Computed properties of Mg4Pt5Cu (P4/mmm)

The starting structure is a calculated one from the Alexandria database (agm003638934).

We optimised the atoms and lattice with plane-wave r2SCAN in our DFT code, keeping the symmetry. For comparison we relaxed it with PBEsol (our DFT code) and the machine-learned potential MACE-MPA-0.

Computing times, on virtual CPUs of a shared AMD EPYC server
Method | k-points | One run
r2SCAN (our DFT code) | 10×10×2 | 69 s on 1 CPU
r2SCAN (VASP) | 10×10×2 | not given
PBEsol (our DFT code) | 10×10×2 | 41 s on 1 CPU
r2SCAN+SOC (our DFT code) | 10×10×2 | 76 s on 2 CPUs
HSE06 (our DFT code) | 10×10×2 | 49 s on 6 CPUs
MACE-MPA-0 | n/a | under 1 s on 1 CPU
One run is the wall time to compute the 10-atom cell from scratch, at fixed geometry with those k-points, plus any analysis of its bands, orbitals and charges, which differs between methods.

The density of states is a broadened average over interpolated bands, and can be 20% or more from the value at the Fermi level itself.

The crystal is tetragonal, P4/mmm (No. 123), with a = 2.951 Å, c = 17.243 Å. Its sites are Mg 2g (0, 0, 0.1024), 2g (0, 0, 0.3077); Cu 1b (0, 0, 1/2); Pt 1c (1/2, 1/2, 0), 2h (1/2, 1/2, 0.2045), 2h (1/2, 1/2, 0.4085).

At 0 K, PBEsol finds no imaginary vibration at the zone centre.

Formation energy (eV/atom): r2SCAN gives −0.764, PBEsol gives −0.681, MACE-MPA-0 gives −0.718
Volume per atom (Å³): r2SCAN gives 15.02, PBEsol gives 14.88, MACE-MPA-0 gives 15.39
Bulk modulus (GPa): PBEsol gives 150, MACE-MPA-0 gives 128
Density of states at E_F (states/eV per atom): r2SCAN gives 0.25, PBEsol gives 0.27
Shear modulus (GPa): PBEsol gives 60, MACE-MPA-0 gives 53
Debye temperature from elasticity (K): PBEsol gives 295, MACE-MPA-0 gives 279
Highest phonon at Γ (cm⁻¹): PBEsol gives 324, MACE-MPA-0 gives 290

It has no band gap in r2SCAN. It has none in HSE06 either. The force field EAM has no result, as it relaxes the parent to another structure.